Relaxed structures: Y2In2AlN5

Hydrostatic pressure was applied to Y2In2AlN5. The atoms and the lattice relaxed at each pressure.

Y2In2AlN5 (Imm2), at 3 GPa, relaxed in PBE (VASP):
{"group": "Imm2", "cell": {"a": 3.286, "b": 4.762, "c": 16.264}, "sites": [["Al", "2a", 0, 0, 0.0008], ["In", "2a", 0, 0, 0.1967], ["In", "2a", 0, 0, 0.598], ["N", "2b", 0, 0.5, 0.0035], ["N", "2b", 0, 0.5, 0.1975], ["N", "2b", 0, 0.5, 0.4107], ["N", "2b", 0, 0.5, 0.5865], ["N", "2b", 0, 0.5, 0.7993], ["Y", "2a", 0, 0, 0.4074], ["Y", "2a", 0, 0, 0.7995]]}

Y2In2AlN5 (Imm2), at 6 GPa, relaxed in PBE (VASP):
{"group": "Imm2", "cell": {"a": 3.269, "b": 4.733, "c": 16.181}, "sites": [["Al", "2a", 0, 0, 0.0008], ["In", "2a", 0, 0, 0.1966], ["In", "2a", 0, 0, 0.5981], ["N", "2b", 0, 0.5, 0.0035], ["N", "2b", 0, 0.5, 0.1975], ["N", "2b", 0, 0.5, 0.4109], ["N", "2b", 0, 0.5, 0.5866], ["N", "2b", 0, 0.5, 0.7992], ["Y", "2a", 0, 0, 0.4073], ["Y", "2a", 0, 0, 0.7995]]}

Y2In2AlN5 (Imm2), at 9 GPa, relaxed in PBE (VASP):
{"group": "Imm2", "cell": {"a": 3.254, "b": 4.706, "c": 16.104}, "sites": [["Al", "2a", 0, 0, 0.0008], ["In", "2a", 0, 0, 0.1964], ["In", "2a", 0, 0, 0.5981], ["N", "2b", 0, 0.5, 0.0036], ["N", "2b", 0, 0.5, 0.1975], ["N", "2b", 0, 0.5, 0.4111], ["N", "2b", 0, 0.5, 0.5867], ["N", "2b", 0, 0.5, 0.7992], ["Y", "2a", 0, 0, 0.4072], ["Y", "2a", 0, 0, 0.7996]]}
